Relaxed structures: BiSb2GaSe6

Sheets with different numbers of (100) layers were taken from layered BiSb2GaSe6, stacked as in the bulk. Indices refer to the conventional cell of the ordered crystal (Cm). Each sheet stands free in vacuum, and its atoms and in-plane lattice relaxed.

A sheet of BiSb2GaSe6 (Cm), 1 layer, relaxed in rVV10:
10
Lattice="6.9504 0 0 0 4.1025 0 0 0 20.2361" pbc="T T F"
Se 4.406 0 6.429
Se 0.938 2.051 6.572
Sb 2.224 0 8.044
Sb 5.639 2.051 8.171
Se 6.799 0 9.832
Se 2.996 2.051 10.436
Bi 4.819 0 11.918
Ga 1.642 2.051 12.615
Se 6.248 2.051 13.39
Se 2.516 0 13.822

A sheet of BiSb2GaSe6 (Cm), 2 layers, relaxed in rVV10:
20
Lattice="6.976 0 0 0 4.1144 0 0 0 30.017" pbc="T T F"
Se 4.423 0 6.448
Se 0.933 2.057 6.553
Sb 2.218 0 8.028
Sb 5.663 2.057 8.163
Se 6.826 0 9.843
Se 3.026 2.057 10.357
Bi 4.81 0 11.885
Ga 1.585 2.057 12.512
Se 6.218 2.057 13.377
Se 2.459 0 13.717
Se 3.8 2.057 16.258
Se 0.273 0 16.385
Sb 1.572 2.057 17.859
Sb 5.015 0 18.004
Se 6.186 2.057 19.657
Se 2.36 0 20.249
Bi 4.186 2.057 21.734
Ga 0.999 0 22.419
Se 5.624 0 23.193
Se 1.871 2.057 23.627

A sheet of BiSb2GaSe6 (Cm), 3 layers, relaxed in rVV10:
30
Lattice="6.985 0 0 0 4.119 0 0 0 39.7979" pbc="T T F"
Se 4.416 0 6.441
Se 0.927 2.059 6.553
Sb 2.214 0 8.024
Sb 5.663 2.059 8.159
Se 6.821 0 9.835
Se 3.02 2.059 10.36
Bi 4.809 0 11.88
Ga 1.583 2.059 12.515
Se 6.221 2.059 13.367
Se 2.458 0 13.717
Se 3.808 2.059 16.263
Se 0.266 0 16.364
Sb 1.565 2.059 17.841
Sb 5.023 0 17.992
Se 6.197 2.059 19.664
Se 2.377 0 20.171
Bi 4.164 2.059 21.699
Ga 0.936 0 22.318
Se 5.575 0 23.184
Se 1.81 2.059 23.524
Se 3.145 0 26.058
Se 6.599 2.059 26.177
Sb 0.912 0 27.653
Sb 4.364 2.059 27.795
Se 5.535 0 29.449
Se 1.706 2.059 30.027
Bi 3.529 0 31.518
Ga 0.335 2.059 32.193
Se 4.969 2.059 32.972
Se 1.202 0 33.401
